Hexagonal Mg2PtSn from first principles

The starting structure is a calculated one, made by putting other elements into a structure from the Materials Project or the Crystallography Open Database and relaxing it with the learned potential PET-OMat.

We optimised the atoms and lattice with plane-wave r2SCAN in our DFT code, keeping the symmetry. For comparison we relaxed it with PBEsol (our DFT code) and the machine-learned potential PET-OMat-S.

Computing times, on virtual CPUs of a shared AMD EPYC server
Method | k-points | One run
r2SCAN (our DFT code) | 9×9×4 | 42 s on 1 CPU
r2SCAN (VASP) | 9×9×4 | not given
PBEsol (our DFT code) | 9×9×4 | 31 s on 1 CPU
OFR2 (VASP) | 9×9×4 | not given
rMS-RPBEl (VASP) | 9×9×4 | not given
r2SCAN+SOC (our DFT code) | 9×9×4 | 66 s on 1 CPU
HSE06 (our DFT code) | 9×9×4 | 56 s on 8 CPUs
PET-OMat-S | n/a | under 1 s on 1 CPU
One run is the wall time to compute the 8-atom cell from scratch, at fixed geometry with those k-points, plus any analysis of its bands, orbitals and charges, which differs between methods.

The density of states is a broadened average over interpolated bands, and can be 20% or more from the value at the Fermi level itself.

The crystal is hexagonal (P63/mmc). Its primitive cell in POSCAR format:
Mg2PtSn
1.0
4.6125 0 0
-2.3063 3.9946 0
0 0 8.4579
Mg Sn Pt
4 2 2
Direct
0.3333 0.6667 0.5764
0.6667 0.3333 0.4236
0.6667 0.3333 0.0764
0.3333 0.6667 0.9236
0 0 0.25
0 0 0.75
0.3333 0.6667 0.25
0.6667 0.3333 0.75

Property | r2SCAN | PBEsol | PET-OMat-S
Formation energy (eV/atom) | −0.599 | −0.577 | −0.554
Volume per atom (Å³) | 19.48 | 19.33 | 19.91
Bulk modulus (GPa) | n/a | 92 | 86
Density of states at E_F (states/eV per atom) | 0.19 | 0.21 | n/a
Shear modulus (GPa) | n/a | 37 | 34
Debye temperature from elasticity (K) | n/a | 271 | 262
Highest phonon at Γ (cm⁻¹) | n/a | 303 | 300

It has no band gap in r2SCAN. It has none in HSE06 either.

At 0 K, PBEsol finds no imaginary vibration at the zone centre.